Monoclinic ScSiGeNbTe8 from first principles

ScSiGeNbTe8 was built from ScGe2NbTe8 (Cm; itself made from ZrGeTe4 by substitution) by replacing 50% of the Ge by Si in an ordered pattern.

How was it computed?
PBEsol: plane-wave DFT (VASP), gave the structure
PET-OMAD-S: machine-learned potential, relaxed for itself

Computing times, on virtual CPUs of a shared server
Method | k-points | One run
PBEsol (VASP) | 7×7×3 | not given
r2SCAN (GPAW) | 7×7×3 | 20 min on 8 CPUs
PET-OMAD-S | n/a | under 1 s on 1 CPU
One run is the wall time to compute the 12-atom cell from scratch, at fixed geometry with those k-points, plus any analysis of its bands, orbitals and charges, which differs between methods.

Where are the atoms?
The crystal is monoclinic (Cm). Its primitive cell in extended XYZ format, in Å:
12
Lattice="0 -3.8359 0 -7.9394 1.918 -0.0238 -0.0316 0 -10.7746" pbc="T T T"
Sc -5.515 0 -2.909
Si -3.716 0 -4.969
Ge -4.296 -1.918 -10.373
Nb -2.43 -1.918 -8.351
Te -0.309 0 -7.958
Te -7.721 -1.918 -2.722
Te -1.657 0 -10.372
Te -6.324 -1.918 -5.093
Te -4.395 0 -7.522
Te -3.425 -1.918 -2.144
Te -1.969 -1.918 -5.441
Te -6.11 0 -10.707

Sc has 1 Si at 2.73 and 7 Te at 2.93 to 3.03 Å; Nb has 1 Ge at 2.75 and 7 Te at 2.87 to 2.95 Å.

What does the calculation predict?
Property | PBEsol | PET-OMAD-S
Formation energy (eV/atom) | −0.377 | −0.376
Volume per atom (Å³) | 27.34 | 27.24
Bulk modulus (GPa) | n/a | 31

It has no band gap in PBEsol.

What is known of its stability?
At 0 K, PET-OMAD-S finds a vibration that is very soft or unstable. Its PBEsol energy of mixing from ScGe2NbTe8 and ScSi2NbTe8 in the Cm structure is +7 meV/atom.